TaMoRuCo2Rh3 (Pm)

This crystal was modelled from TaMoRuCo5 (Amm2; itself made from TaMoCo6 by substitution) by replacing 60% of the Co by Rh in an ordered pattern.

Method
Our DFT code relaxed the cell in r2SCAN, with our DFT code's soft PAW datasets, plane waves to 500 eV, Gaussian smearing of 0.1 eV. A copy was also relaxed with the hybrid HSE06 (our DFT code) and PBEsol (our DFT code).

Computing times, on virtual CPUs of a shared AMD EPYC server
Method | k-points | One run
r2SCAN (our DFT code) | 10×9×9 | 2.8 min on 2 CPUs
r2SCAN (VASP) | 10×9×9 | not given
PBEsol (our DFT code) | 10×9×9 | 2.1 min on 2 CPUs
r2SCAN (our DFT code, second run) | 10×9×9 | 4 min on 1 CPU
HISS+SOC (our DFT code) | 8×7×7 | 16 min on 16 CPUs
HSE06 (our DFT code) | 8×7×7 | 4.6 min on 8 CPUs
One run is the wall time to compute the 8-atom cell from scratch, at fixed geometry with those k-points, plus any analysis of its bands, orbitals and charges, which differs between methods.

The properties listed below are for a state with no moment on Co. HSE06 tends to make a metal's bands too wide and its moments too large, so a GGA is often nearer to measurement. The density of states is a broadened average over interpolated bands, and can be 20% or more from the value at the Fermi level itself.

Structure
data_TaMoRuCo2Rh3
_symmetry_space_group_name_H-M 'Pm'
_symmetry_Int_Tables_number 6
_cell_length_a 5.348
_cell_length_b 4.278
_cell_length_c 5.374
_cell_angle_alpha 90
_cell_angle_beta 119.45
_cell_angle_gamma 90
loop_
_atom_site_label
_atom_site_fract_x
_atom_site_fract_y
_atom_site_fract_z
Co1 0.8406 0 0.6782
Co2 0.3233 0 0.1616
Rh1 0.8344 0 0.1641
Rh2 0.6713 0.5 0.8306
Rh3 0.1651 0.5 0.8368
Mo1 0.3317 0 0.6604
Ru1 0.1694 0.5 0.3288
Ta1 0.6642 0.5 0.3396

Stability
At 0 K, the machine-learned potential MACE-MPA-0 finds no imaginary vibration in a supercell of 64 atoms. Its r2SCAN energy of mixing from TaMoRuCo5 and TaMoRuRh5 in the Amm2 structure is +33 meV/atom.

Properties
Property | Method and value
Formation energy (eV/atom) | r2SCAN gives −0.206, HSE06 gives −0.146, PBEsol gives −0.276
Volume per atom (Å³) | r2SCAN gives 13.38, HSE06 gives 13.23, PBEsol gives 13.21
Density of states within 0.4 eV of E_F (states/eV per atom) | r2SCAN gives 0.74, HSE06 gives 0.42, PBEsol gives 0.81

It has no band gap in r2SCAN, and the states at the Fermi level are mainly Co d and Rh d. It has none in HISS+SOC or HSE06 either.